Relaxed structures: CaB6

Films of CaB6 with (110) faces were cut to different thicknesses. Each has the bulk's composition, and bare surfaces. The in-plane lattice was held at the bulk's, and all atoms relaxed.

The (110) surface of CaB6 (Pm-3m), 5.8 Å film, relaxed in r2SCAN (VASP):
14
Lattice="4.1398 0 0 0 5.8545 0 0 0 17.6617" pbc="T T F"
B 2.07 0.823 6.517
B 2.07 5.032 6.517
B 0.817 0 7.347
B 3.323 0 7.347
Ca 0 2.927 7.422
B 2.07 0.834 8.274
B 2.07 5.021 8.274
B 2.07 2.093 9.388
B 2.07 3.761 9.388
Ca 0 0 10.24
B 0.817 2.927 10.314
B 3.323 2.927 10.314
B 2.07 2.105 11.144
B 2.07 3.75 11.144

The (110) surface of CaB6 (Pm-3m), 5.8 Å film, relaxed in PBEsol (VASP):
14
Lattice="4.1286 0 0 0 5.8387 0 0 0 17.6617" pbc="T T F"
B 2.064 0.826 6.514
B 2.064 5.013 6.514
B 0.816 0 7.352
B 3.313 0 7.352
Ca 0 2.919 7.474
B 2.064 0.838 8.269
B 2.064 5 8.269
B 2.064 2.081 9.393
B 2.064 3.758 9.393
Ca 0 0 10.188
B 0.816 2.919 10.309
B 3.313 2.919 10.309
B 2.064 2.093 11.148
B 2.064 3.745 11.148

The (110) surface of CaB6 (Pm-3m), 8.8 Å film, relaxed in r2SCAN (VASP):
21
Lattice="4.1398 0 0 0 5.8545 0 0 0 20.581" pbc="T T F"
B 2.07 0.821 6.511
B 2.07 5.033 6.511
B 0.818 0 7.346
B 3.322 0 7.346
Ca 0 2.927 7.399
B 2.07 0.841 8.272
B 2.07 5.013 8.272
B 2.07 2.061 9.419
B 2.07 3.794 9.419
Ca 0 0 10.291
B 0.835 2.927 10.291
B 3.305 2.927 10.291
B 2.07 2.061 11.162
B 2.07 3.794 11.162
B 2.07 0.841 12.309
B 2.07 5.013 12.309
B 0.818 0 13.235
B 3.322 0 13.235
Ca 0 2.927 13.182
B 2.07 0.821 14.07
B 2.07 5.033 14.07

The (110) surface of CaB6 (Pm-3m), 8.8 Å film, relaxed in PBEsol (VASP):
21
Lattice="4.1286 0 0 0 5.8387 0 0 0 20.581" pbc="T T F"
B 2.064 0.823 6.51
B 2.064 5.016 6.51
B 0.816 0 7.355
B 3.312 0 7.355
Ca 0 2.919 7.457
B 2.064 0.844 8.269
B 2.064 4.994 8.269
B 2.064 2.052 9.42
B 2.064 3.787 9.42
Ca 0 0 10.291
B 0.832 2.919 10.291
B 3.297 2.919 10.291
B 2.064 2.052 11.161
B 2.064 3.787 11.161
B 2.064 0.844 12.312
B 2.064 4.994 12.312
Ca 0 2.919 13.124
B 0.816 0 13.226
B 3.312 0 13.226
B 2.064 0.823 14.071
B 2.064 5.016 14.071

The (110) surface of CaB6 (Pm-3m), 11.7 Å film, relaxed in r2SCAN (VASP):
28
Lattice="4.1398 0 0 0 5.8545 0 0 0 23.5003" pbc="T T F"
B 2.07 0.821 6.502
B 2.07 5.034 6.502
B 0.818 0 7.34
B 3.322 0 7.34
Ca 0 2.927 7.411
B 2.07 0.844 8.262
B 2.07 5.01 8.262
B 2.07 2.059 9.415
B 2.07 3.795 9.415
Ca 0 0 10.268
B 0.835 2.927 10.286
B 3.304 2.927 10.286
B 2.07 2.055 11.158
B 2.07 3.8 11.158
B 2.07 0.873 12.342
B 2.07 4.982 12.342
B 0.835 0 13.214
B 3.304 0 13.214
Ca 0 2.927 13.232
B 2.07 0.868 14.086
B 2.07 4.987 14.086
B 2.07 2.083 15.238
B 2.07 3.771 15.238
Ca 0 0 16.09
B 0.818 2.927 16.16
B 3.322 2.927 16.16
B 2.07 2.106 16.998
B 2.07 3.748 16.998

The (110) surface of CaB6 (Pm-3m), 11.7 Å film, relaxed in PBEsol (VASP):
28
Lattice="4.1286 0 0 0 5.8387 0 0 0 23.5003" pbc="T T F"
B 2.064 0.824 6.507
B 2.064 5.015 6.507
B 0.816 0 7.352
B 3.313 0 7.352
Ca 0 2.919 7.473
B 2.064 0.847 8.264
B 2.064 4.992 8.264
B 2.064 2.051 9.419
B 2.064 3.788 9.419
Ca 0 0 10.265
B 0.832 2.919 10.29
B 3.296 2.919 10.29
B 2.064 2.048 11.16
B 2.064 3.791 11.16
B 2.064 0.872 12.34
B 2.064 4.967 12.34
B 0.832 0 13.21
B 3.296 0 13.21
Ca 0 2.919 13.236
B 2.064 0.868 14.081
B 2.064 4.971 14.081
B 2.064 2.073 15.236
B 2.064 3.766 15.236
Ca 0 0 16.028
B 0.816 2.919 16.148
B 3.313 2.919 16.148
B 2.064 2.096 16.993
B 2.064 3.743 16.993

The (110) surface of CaB6 (Pm-3m), 14.6 Å film, relaxed in r2SCAN (VASP):
35
Lattice="4.1398 0 0 0 5.8545 0 0 0 26.4196" pbc="T T F"
B 2.07 0.821 6.5
B 2.07 5.033 6.5
B 0.818 0 7.338
B 3.322 0 7.338
Ca 0 2.927 7.41
B 2.07 0.844 8.26
B 2.07 5.011 8.26
B 2.07 2.059 9.411
B 2.07 3.795 9.411
Ca 0 0 10.272
B 0.836 2.927 10.282
B 3.304 2.927 10.282
B 2.07 2.054 11.154
B 2.07 3.8 11.154
B 2.07 0.872 12.337
B 2.07 4.982 12.337
B 0.836 0 13.21
B 3.304 0 13.21
Ca 0 2.927 13.21
B 2.07 0.872 14.082
B 2.07 4.982 14.082
B 2.07 2.054 15.266
B 2.07 3.8 15.266
Ca 0 0 16.148
B 0.836 2.927 16.137
B 3.304 2.927 16.137
B 2.07 2.059 17.009
B 2.07 3.795 17.009
B 2.07 0.844 18.16
B 2.07 5.011 18.16
Ca 0 2.927 19.01
B 0.818 0 19.082
B 3.322 0 19.082
B 2.07 0.821 19.92
B 2.07 5.033 19.92

The (110) surface of CaB6 (Pm-3m), 14.6 Å film, relaxed in PBEsol (VASP):
35
Lattice="4.1286 0 0 0 5.8387 0 0 0 26.4196" pbc="T T F"
B 2.064 0.824 6.506
B 2.064 5.015 6.506
B 0.815 0 7.348
B 3.313 0 7.348
Ca 0 2.919 7.496
B 2.064 0.846 8.262
B 2.064 4.993 8.262
B 2.064 2.051 9.417
B 2.064 3.788 9.417
Ca 0 0 10.298
B 0.832 2.919 10.288
B 3.296 2.919 10.288
B 2.064 2.047 11.159
B 2.064 3.791 11.159
B 2.064 0.872 12.339
B 2.064 4.967 12.339
B 0.832 0 13.21
B 3.297 0 13.21
Ca 0 2.919 13.21
B 2.064 0.872 14.081
B 2.064 4.967 14.081
B 2.064 2.047 15.261
B 2.064 3.791 15.261
Ca 0 0 16.122
B 0.832 2.919 16.132
B 3.296 2.919 16.132
B 2.064 2.051 17.002
B 2.064 3.788 17.002
B 2.064 0.846 18.158
B 2.064 4.993 18.158
Ca 0 2.919 18.923
B 0.815 0 19.072
B 3.313 0 19.072
B 2.064 0.824 19.913
B 2.064 5.015 19.913
